Relaxed structures: CuCrS2

One point defect at a time was put into CuCrS2: Cu vacancy; S-on-Cu antisite. The perfect cell has 28 atoms. Its lattice was held, and the atoms relaxed.

A neutral Cu vacancy in CuCrS2 (R3m), 28-atom cell, spin-polarized, relaxed in PBEsol (Quantum ESPRESSO):
{"group": "R3", "cell": {"a": 9.155, "c": 18.103}, "sites": [["Cr", "3a", 0, 0, 0.0045], ["Cr", "9b", 0.0515, 0.8128, 0.6665], ["Cr", "9b", 0.1441, 0.4321, 0.9995], ["Cu", "9b", 0.0537, 0.8104, 0.8123], ["Cu", "9b", 0.1394, 0.4223, 0.1441], ["S", "3a", 0, 0, 0.2658], ["S", "3a", 0, 0, 0.7459], ["S", "9b", 0.0482, 0.8103, 0.9334], ["S", "9b", 0.0486, 0.8087, 0.413], ["S", "9b", 0.1443, 0.4273, 0.265], ["S", "9b", 0.1445, 0.4299, 0.7436]]}

A neutral S-on-Cu antisite in CuCrS2 (R3m), 28-atom cell, spin-polarized, relaxed in PBEsol (Quantum ESPRESSO):
{"group": "R3", "cell": {"a": 9.155, "c": 18.103}, "sites": [["Cr", "3a", 0, 0, 0.9998], ["Cr", "9b", 0.0458, 0.8087, 0.6632], ["Cr", "9b", 0.1335, 0.4202, 0.0021], ["Cu", "9b", 0.053, 0.813, 0.8104], ["Cu", "9b", 0.1334, 0.4144, 0.1434], ["S", "3a", 0, 0, 0.1751], ["S", "3a", 0, 0, 0.2831], ["S", "3a", 0, 0, 0.7428], ["S", "9b", 0.0491, 0.8082, 0.4137], ["S", "9b", 0.0515, 0.8107, 0.9311], ["S", "9b", 0.1409, 0.4273, 0.263], ["S", "9b", 0.146, 0.4246, 0.7376]]}
